Crystal record: Zr2VNi4Si4 (Imm2)

This crystal was built from Ti3Ni4Si4 (Immm) by replacing 66.7% of the Ti by Zr in an ordered pattern, then replacing Ti by V.

Structure relaxed by r2SCAN in the program VASP. Also run on that structure: SOGGA (VASP). Relaxed separately: PBEsol (VASP) and the machine-learned potential MACE-MPA-0.

Computing times, on virtual CPUs of a shared AMD EPYC server
Method | k-points | One run
r2SCAN (VASP) | 9×9×9 | 13 min on 16 CPUs
PBEsol (VASP) | 9×9×9 | 5.1 min on 16 CPUs
SOGGA (VASP) | 9×9×9 | 9.5 min on 8 CPUs
HSE06 (VASP) | 5×5×5 | 7.1 h on 16 CPUs
MACE-MPA-0 | n/a | under 1 s on 1 CPU
One run is the wall time to compute the 11-atom cell from scratch, at fixed geometry with those k-points, plus any analysis of its bands, orbitals and charges, which differs between methods.

r2SCAN tends to overstate a metal's moments. SOGGA is a GGA for solids, which keeps the gradient expansion to second order. The density of states is a broadened average over interpolated bands, and can be 20% or more from the value at the Fermi level itself. The spins were started parallel, and another order may lie lower.

data_Zr2VNi4Si4
_symmetry_space_group_name_H-M 'Imm2'
_symmetry_Int_Tables_number 44
_cell_length_a 3.761
_cell_length_b 6.398
_cell_length_c 12.38
_cell_angle_alpha 90
_cell_angle_beta 90
_cell_angle_gamma 90
loop_
_atom_site_label
_atom_site_fract_x
_atom_site_fract_y
_atom_site_fract_z
Si1 0 0.1881 0.4948
Si2 0 0 0.785
Si3 0 0 0.2238
Zr1 0 0 0.0011
Zr2 0 0.5 0.1233
V1 0.5 0 0.3745
Ni1 0 0.3035 0.6777
Ni2 0 0.3011 0.3236

At 0 K, MACE-MPA-0 finds no imaginary vibration in a supercell of 44 atoms.

Property | Method and value
Formation energy (eV/atom) | r2SCAN gives −0.783, PBEsol gives −0.821, MACE-MPA-0 gives −0.765
Spin moment per atom (μB) | r2SCAN gives 0.10, PBEsol gives 0.07, SOGGA gives 0.08
Volume per atom (Å³) | r2SCAN gives 13.54, PBEsol gives 13.31, MACE-MPA-0 gives 13.72
Bulk modulus (GPa) | MACE-MPA-0 gives 162
Density of states within 0.4 eV of E_F (states/eV per atom) | r2SCAN gives 0.48, PBEsol gives 0.61, SOGGA gives 0.61

It has no band gap in r2SCAN, and the states at the Fermi level are mainly Ni d and V d.